Relaxed structures: PbCdTe2

In PbCdTe2, every Te atom was replaced by S or Se. Each began in the structure of PbCdTe2, and the atoms and the lattice relaxed within its symmetry.

PbCdTe2 (R3m), unstable to distortion according to a learned potential, relaxed in PBE (VASP):
{"group": "R3m", "cell": {"a": 4.706, "c": 52.276}, "sites": [["Cd", "3a", 0, 0, 0.2451], ["Cd", "3a", 0, 0, 0.5059], ["Pb", "3a", 0, 0, 0.7567], ["Pb", "3a", 0, 0, 0.9966], ["Te", "3a", 0, 0, 0.0608], ["Te", "3a", 0, 0, 0.3013], ["Te", "3a", 0, 0, 0.5619], ["Te", "3a", 0, 0, 0.8216]]}

PbCdS2 (R3m), unstable to distortion according to a learned potential, relaxed in PBE (VASP):
{"group": "R3m", "cell": {"a": 4.253, "c": 46.863}, "sites": [["Cd", "3a", 0, 0, 0.2444], ["Cd", "3a", 0, 0, 0.506], ["Pb", "3a", 0, 0, 0.7568], ["Pb", "3a", 0, 0, 0.9958], ["S", "3a", 0, 0, 0.0611], ["S", "3a", 0, 0, 0.3008], ["S", "3a", 0, 0, 0.5623], ["S", "3a", 0, 0, 0.8227]]}

PbCdSe2 (R3m), unstable to distortion according to a learned potential, relaxed in PBE (VASP):
{"group": "R3m", "cell": {"a": 4.431, "c": 48.856}, "sites": [["Cd", "3a", 0, 0, 0.2448], ["Cd", "3a", 0, 0, 0.5059], ["Pb", "3a", 0, 0, 0.7566], ["Pb", "3a", 0, 0, 0.9963], ["Se", "3a", 0, 0, 0.0609], ["Se", "3a", 0, 0, 0.3013], ["Se", "3a", 0, 0, 0.5622], ["Se", "3a", 0, 0, 0.822]]}
